Orthorhombic Mn2IrCu from first principles

The starting structure is that of NiPt (P4/mmm), with Pt replaced by equal parts of Ir and Cu and Ni replaced by Mn in one ordered arrangement.

PBE: plane-wave DFT (GPAW), gave the structure
PET-OMat-S: machine-learned potential, relaxed for itself

Computing times, on virtual CPUs of a shared server
Method | k-points | One run
PBE (GPAW) | 9×9×8 | 5.7 min on 8 CPUs
PET-OMat-S | n/a | under 1 s on 1 CPU
One run is the wall time to compute the 8-atom cell from scratch, at fixed geometry with those k-points, plus any analysis of its bands, orbitals and charges, which differs between methods.

The density of states is a broadened average over interpolated bands, and can be 20% or more from the value at the Fermi level itself. The formation energy's elemental references include antiferromagnetic fcc Mn. Bulk Mn2IrCu was computed with one antiparallel order, which can lower its symmetry. At its relaxed geometry under PBE, the parallel order ends about 320 meV per magnetic atom higher, and no other order was tried.

The crystal is orthorhombic (Pmmm). Its 8-atom cell in POSCAR format:
Mn2IrCu
1.0
-2.7245 -3.6674 0
-2.7245 3.6674 0
0 0 -5.2505
Mn Cu Ir
4 2 2
Direct
0.5 0 0.7545
0.5 0 0.2455
0 0.5 0.7545
0 0.5 0.2455
0 0 0
0.5 0.5 0
0 0 0.5
0.5 0.5 0.5

Property | PBE | PET-OMat-S
Formation energy (eV/atom) | −0.090 | 0.002
Volume per atom (Å³) | 13.12 | 12.84
Bulk modulus (GPa) | n/a | 173
Density of states within 0.4 eV of E_F (states/eV per atom) | 0.70 | n/a

It has no band gap in PBE, and the states at the Fermi level are mainly Mn d and Ir d.

At 0 K, PET-OMat-S finds no imaginary vibration in a supercell of 64 atoms.